Relaxed structures: VAsO5

Sheets with different numbers of (001) layers were taken from layered VAsO5, stacked as in the bulk. Indices refer to the conventional cell of the ordered crystal (P-1). Each sheet stands free in vacuum, and its atoms and in-plane lattice relaxed.

A sheet of VAsO5 (P-1), 1 layer, relaxed in PBE+D3(BJ) (VASP):
14
Lattice="6.0408 -0.016 0 -1.2405 6.2001 0 0 0 17.3535" pbc="T T F"
O 5.155 0.271 6.549
O 0.382 3.501 6.464
O 4.204 3.706 7.94
V -0.002 3.618 7.986
As 5.728 0.344 8.074
O -0.058 5.625 8.415
O 2.781 1.576 8.636
O 0.078 1.964 8.717
O 1.677 4.115 8.939
As 3.172 3.181 9.28
O 3.456 6.019 9.414
V 1.62 6.122 9.368
O 3.745 3.254 10.804
O 2.477 0.04 10.889

A sheet of VAsO5 (P-1), 2 layers, relaxed in PBE+D3(BJ) (VASP):
28
Lattice="5.9537 -0.0049 0 -1.2112 6.2091 0 0 0 23.0496" pbc="T T F"
O 0.446 3.543 6.446
O 4.954 0.324 6.532
O 4.117 3.771 7.824
V -0.003 3.659 7.949
As 5.579 0.394 8.037
O -0.069 5.687 8.328
O 2.734 1.658 8.666
O 0.04 1.998 8.665
O 1.632 4.16 8.985
As 3.167 3.276 9.239
V 1.539 6.194 9.345
O 3.38 6.06 9.402
O 3.977 3.371 10.655
O 2.287 0.091 10.845
O 4.574 0.804 12.205
O 1.673 3.734 12.394
O 2.269 1.045 13.647
V 4.11 0.91 13.704
As 2.482 3.829 13.811
O 4.017 2.945 14.065
O -0.345 5.111 14.384
O 2.915 5.447 14.384
O -0.235 1.423 14.722
As 1.281 0.502 15.013
V -0.301 3.451 15.101
O 1.532 3.333 15.225
O 1.906 0.572 16.518
O 5.203 3.561 16.604
